Relaxed structures: Bi2FeAlO6

In Bi2FeAlO6, one Fe atom in 4 was replaced by Co or Cd. All runs used one cell of 40 atoms, in which the atoms and the lattice relaxed.

Co substituting for Fe in Bi2FeAlO6 (R-3), 1 in 4, spin-polarized, not the ground state, relaxed in r2SCAN:
{"group": "R-3", "cell": {"a": 11.048, "c": 13.141}, "sites": [["Al", "3a", 0, 0, 0], ["Al", "9e", 0, 0.5, 0], ["Bi", "6c", 0, 0, 0.2306], ["Bi", "18f", 0.001, 0.5, 0.2306], ["Co", "3b", 0, 0, 0.5], ["Fe", "9d", 0, 0.5, 0.5], ["O", "18f", 0.0121, 0.2907, 0.2459], ["O", "18f", 0.0127, 0.791, 0.2453], ["O", "18f", 0.042, 0.8879, 0.9116], ["O", "18f", 0.0551, 0.1793, 0.4228]]}

Co substituting for Fe in Bi2FeAlO6 (R-3), 1 in 4, spin-polarized, not the ground state, relaxed in PBEsol:
{"group": "R-3", "cell": {"a": 11.019, "c": 13.082}, "sites": [["Al", "3a", 0, 0, 0], ["Al", "9e", 0, 0.5, 0], ["Bi", "6c", 0, 0, 0.2329], ["Bi", "18f", 0.0013, 0.5002, 0.233], ["Co", "3b", 0, 0, 0.5], ["Fe", "9d", 0, 0.5, 0.5], ["O", "18f", 0.0106, 0.2911, 0.247], ["O", "18f", 0.012, 0.7918, 0.2457], ["O", "18f", 0.0407, 0.8859, 0.9122], ["O", "18f", 0.0543, 0.1787, 0.4224]]}

Co substituting for Fe in Bi2FeAlO6 (R-3), 1 in 4, spin-polarized, not the ground state, relaxed in r2SCAN+rVV10:
{"group": "R-3", "cell": {"a": 11.008, "c": 13.07}, "sites": [["Al", "3a", 0, 0, 0], ["Al", "9e", 0, 0.5, 0], ["Bi", "6c", 0, 0, 0.2324], ["Bi", "18f", 0.0011, 0.5, 0.2325], ["Co", "3b", 0, 0, 0.5], ["Fe", "9d", 0, 0.5, 0.5], ["O", "18f", 0.0112, 0.2904, 0.2466], ["O", "18f", 0.0124, 0.7909, 0.2455], ["O", "18f", 0.0418, 0.8873, 0.912], ["O", "18f", 0.0552, 0.1788, 0.4224]]}

Cd substituting for Fe in Bi2FeAlO6 (R-3), 1 in 4, spin-polarized, not the ground state, relaxed in r2SCAN:
{"group": "R-3", "cell": {"a": 11.132, "c": 13.117}, "sites": [["Al", "3a", 0, 0, 0], ["Al", "9e", 0, 0.5, 0], ["Bi", "6c", 0, 0, 0.2284], ["Bi", "18f", 0.0066, 0.4924, 0.2456], ["Cd", "3b", 0, 0, 0.5], ["Fe", "9d", 0, 0.5, 0.5], ["O", "18f", 0.0136, 0.2837, 0.2368], ["O", "18f", 0.0141, 0.2151, 0.7216], ["O", "18f", 0.0493, 0.2038, 0.429], ["O", "18f", 0.0762, 0.9179, 0.9105]]}

Cd substituting for Fe in Bi2FeAlO6 (R-3), 1 in 4, spin-polarized, not the ground state, relaxed in PBEsol:
{"group": "R-3", "cell": {"a": 11.093, "c": 13.088}, "sites": [["Al", "3a", 0, 0, 0], ["Al", "9e", 0, 0.5, 0], ["Bi", "6c", 0, 0, 0.2309], ["Bi", "18f", 0.0037, 0.492, 0.2449], ["Cd", "3b", 0, 0, 0.5], ["Fe", "9d", 0, 0.5, 0.5], ["O", "18f", 0.0138, 0.2835, 0.2358], ["O", "18f", 0.0141, 0.2139, 0.7218], ["O", "18f", 0.0482, 0.2034, 0.4289], ["O", "18f", 0.0761, 0.916, 0.9113]]}

Cd substituting for Fe in Bi2FeAlO6 (R-3), 1 in 4, spin-polarized, not the ground state, relaxed in r2SCAN+rVV10:
{"group": "R-3", "cell": {"a": 11.093, "c": 13.069}, "sites": [["Al", "3a", 0, 0, 0], ["Al", "9e", 0, 0.5, 0], ["Bi", "6c", 0, 0, 0.2298], ["Bi", "18f", 0.0056, 0.493, 0.2456], ["Cd", "3b", 0, 0, 0.5], ["Fe", "9d", 0, 0.5, 0.5], ["O", "18f", 0.0137, 0.2839, 0.2369], ["O", "18f", 0.0142, 0.2154, 0.7224], ["O", "18f", 0.0491, 0.2032, 0.4286], ["O", "18f", 0.0751, 0.9165, 0.9108]]}
